Crystal record: YLiGe (P63mc)

This crystal was built from YAuGe (P63mc) by replacing Au by Li.

How was it computed?
Our DFT code relaxed the cell in r2SCAN, with our DFT code's soft PAW datasets, plane waves to 500 eV, Gaussian smearing of 0.1 eV. A copy was also relaxed with PBEsol (our DFT code), the machine-learned potential PET-OMat-S and PBE (VASP).

Computing times, on virtual CPUs of a shared Intel Xeon (Granite Rapids) server
Method | k-points | One run
r2SCAN (our DFT code) | 10×10×5 | 59 s on 1 CPU
r2SCAN (VASP) | 10×10×5 | not given
PBEsol (our DFT code) | 10×10×5 | 41 s on 1 CPU
PBE (VASP) | 10×10×5 | not given
r2SCAN+D3(BJ)-ATM+SOC (our DFT code) | 10×10×5 | 2.7 min on 2 CPUs
PET-OMat-S | n/a | under 1 s on 1 CPU
One run is the wall time to compute the 6-atom cell from scratch, at fixed geometry with those k-points, plus any analysis of its bands, orbitals and charges, which differs between methods.

A machine-learned potential finds that this structure, once disturbed, distorts and gains at least 7 meV per atom. The density of states is a broadened average over interpolated bands, and can be 20% or more from the value at the Fermi level itself.

Where are the atoms?
The crystal is hexagonal (P63mc). Its primitive cell in POSCAR format:
YLiGe
1.0
4.382 0 0
-2.191 3.7949 0
0 0 7.2259
Ge Y Li
2 2 2
Direct
0.6667 0.3333 0.2939
0.3333 0.6667 0.7939
0 0 0.5366
0 0 0.0366
0.3333 0.6667 0.2786
0.6667 0.3333 0.7786

What does the calculation predict?
Property | r2SCAN | PBEsol | PET-OMat-S | PBE
Formation energy (eV/atom) | −0.814 | −0.744 | −0.719 | −0.717
Volume per atom (Å³) | 20.03 | 19.42 | 20.10 | 20.19
Bulk modulus (GPa) | n/a | 67 | 62 | n/a
Density of states at E_F (states/eV per atom) | 0.14 | 0.18 | n/a | 0.19
Shear modulus (GPa) | n/a | 57 | 53 | n/a
Debye temperature from elasticity (K) | n/a | 421 | 407 | n/a
Highest phonon at Γ (cm⁻¹) | n/a | 463 | 449 | n/a

It has no band gap in r2SCAN, and the states at the Fermi level are mainly Y d.

What is known of its stability?
At 0 K, PBEsol finds no imaginary vibration at the zone centre, though PET-OMat-S finds it unstable, with imaginary vibration in a supercell of 24 atoms (down to 52i cm⁻¹).